Relaxed structures: Ba2TiSnO6

In Ba2TiSnO6, one Sn atom in 4 was replaced by Ga, In or Pb. All runs used one cell of 40 atoms, in which the atoms and the lattice relaxed.

Ga substituting for Sn in Ba2TiSnO6 (Fm-3m), 1 in 4, relaxed in r2SCAN (VASP):
{"group": "Pm-3m", "cell": {"a": 8.106}, "sites": [["Ba", "8g", 0.2464, 0.2464, 0.2464], ["Ga", "1a", 0, 0, 0], ["O", "6e", 0, 0, 0.2538], ["O", "6f", 0.2556, 0.5, 0.5], ["O", "12h", 0, 0.2442, 0.5], ["Sn", "3c", 0, 0.5, 0.5], ["Ti", "1b", 0.5, 0.5, 0.5], ["Ti", "3d", 0, 0, 0.5]]}

Ga substituting for Sn in Ba2TiSnO6 (Fm-3m), 1 in 4, relaxed in PBE (VASP):
{"group": "Pm-3m", "cell": {"a": 8.172}, "sites": [["Ba", "8g", 0.2463, 0.2463, 0.2463], ["Ga", "1a", 0, 0, 0], ["O", "6e", 0, 0, 0.2547], ["O", "6f", 0.2562, 0.5, 0.5], ["O", "12h", 0, 0.2437, 0.5], ["Sn", "3c", 0, 0.5, 0.5], ["Ti", "1b", 0.5, 0.5, 0.5], ["Ti", "3d", 0, 0, 0.5]]}

In substituting for Sn in Ba2TiSnO6 (Fm-3m), 1 in 4, relaxed in r2SCAN (VASP):
{"group": "Pm-3m", "cell": {"a": 8.164}, "sites": [["Ba", "8g", 0.2488, 0.2488, 0.2488], ["In", "1a", 0, 0, 0], ["O", "6e", 0, 0, 0.2643], ["O", "6f", 0.2563, 0.5, 0.5], ["O", "12h", 0, 0.2459, 0.5], ["Sn", "3c", 0, 0.5, 0.5], ["Ti", "1b", 0.5, 0.5, 0.5], ["Ti", "3d", 0, 0, 0.5]]}

Pb substituting for Sn in Ba2TiSnO6 (Fm-3m), 1 in 4, relaxed in r2SCAN (VASP):
{"group": "Pm-3m", "cell": {"a": 8.169}, "sites": [["Ba", "8g", 0.2513, 0.2513, 0.2513], ["O", "6e", 0, 0, 0.2627], ["O", "6f", 0.2564, 0.5, 0.5], ["O", "12h", 0, 0.245, 0.5], ["Pb", "1a", 0, 0, 0], ["Sn", "3c", 0, 0.5, 0.5], ["Ti", "1b", 0.5, 0.5, 0.5], ["Ti", "3d", 0, 0, 0.5]]}

Pb substituting for Sn in Ba2TiSnO6 (Fm-3m), 1 in 4, relaxed in PBE (VASP):
{"group": "Pm-3m", "cell": {"a": 8.235}, "sites": [["Ba", "8g", 0.2514, 0.2514, 0.2514], ["O", "6e", 0, 0, 0.2634], ["O", "6f", 0.257, 0.5, 0.5], ["O", "12h", 0, 0.2444, 0.5], ["Pb", "1a", 0, 0, 0], ["Sn", "3c", 0, 0.5, 0.5], ["Ti", "1b", 0.5, 0.5, 0.5], ["Ti", "3d", 0, 0, 0.5]]}
